Computed properties of CoNiGa2 (Pm)

CoNiGa2 was derived from NiB (Cmcm) by replacing 50% of the Ni by Co in an ordered pattern, then replacing B by Ga.

PBEsol: plane-wave DFT (VASP), gave the structure
PET-OMat-S: machine-learned potential, relaxed for itself

Computing times, on virtual CPUs of a shared AMD EPYC server
Method | k-points | One run
PBEsol (VASP) | 11×12×12 | 1.8 min on 6 CPUs
r2SCAN (VASP) | 11×12×12 | 5.6 min on 8 CPUs
TM (VASP) | 11×12×12 | 3.4 min on 16 CPUs
RPA@r2SCAN (VASP) | n/a | 78 min on 16 CPUs
PET-OMat-S | n/a | under 1 s on 1 CPU
One run is the wall time to compute the 4-atom cell from scratch, at fixed geometry with those k-points, plus any analysis of its bands, orbitals and charges, which differs between methods. The RPA's time for a cell covers about twenty starts of its program, on the primitive cell and several k-meshes, which count as one run.

The cell's proportions changed by 42% as it relaxed. A machine-learned potential finds that this structure, once disturbed, distorts and gains at least 125 meV per atom. The relaxed crystal lies within 0.1 Å of the higher symmetry Amm2. In a test of crystals so near a higher symmetry, about one in twenty had stopped over 1 meV per atom short of its minimum. The properties listed below are for a state with no moment on Co or Ni. Optical values are for the mean permittivity over polarisations, from direct transitions, broadened by 0.1 eV or more, and lack excitons, local fields and phonons. They have a k-mesh of their own (20×22×22), which can leave them a few per cent off. Free electrons have Gaussian fillings of 0.2 eV here, and an assumed damping of 0.1 eV. In tests on known metals, the reflectance of orange or red light was typically 5 points off, but up to 30 in coloured ones such as copper and gold. In tests on known crystals, the index and extinction at 193 nm were typically 0.1 off, and at times 0.6. The Fermi velocity is from interpolated bands, which at times puts it 10 to 20% too low. The density of states is a broadened average over interpolated bands, and can be 20% or more from the value at the Fermi level itself.

Property | Method and value
Formation energy (eV/atom) | PBEsol gives −0.236, PET-OMat-S gives −0.174
Volume per atom (Å³) | PBEsol gives 12.15, PET-OMat-S gives 12.71
Reflectance at 589 nm (%) | PBEsol gives 41.9
Refractive index at 589 nm | PBEsol gives 2.90
Extinction coefficient at 193 nm | PBEsol gives 2.65
Density of states at E_F (states/eV per atom) | PBEsol gives 0.50
Mean Fermi velocity (10⁵ m/s) | PBEsol gives 4.1

It has no band gap in PBEsol, and the states at the Fermi level are mainly Co d and Ni d.

A sample of this composition has been made, with a cell that fits Pm-3m (Varich et al., 1973).

At 0 K, PET-OMat-S finds it unstable against strain. The RPA's numerical error is about 5 meV per atom in a crystal with a clear gap and 15 in one without, or at times three times that, so it doesn't resolve smaller differences. Its formation energies count from magnetic elements whose own energies can be 0.1 to 0.2 eV per atom off. In RPA@r2SCAN (VASP), at the PBEsol geometry and so with some strain energy, this crystal's formation energy from the elements is −0.165 eV/atom.

The crystal is monoclinic (Pm). Its primitive cell in JSON:
{"lattice_angstrom": [[0.0, 0.0, 3.9551], [-1.3334, -4.5763, 0.0], [1.3503, -4.5812, 0.0]], "species": ["Ga", "Ga", "Ni", "Co"], "fractional": [[0.75, 0.5936, 0.5909], [0.25, 0.4081, 0.4108], [0.75, 0.8454, 0.849], [0.25, 0.1529, 0.1493]]}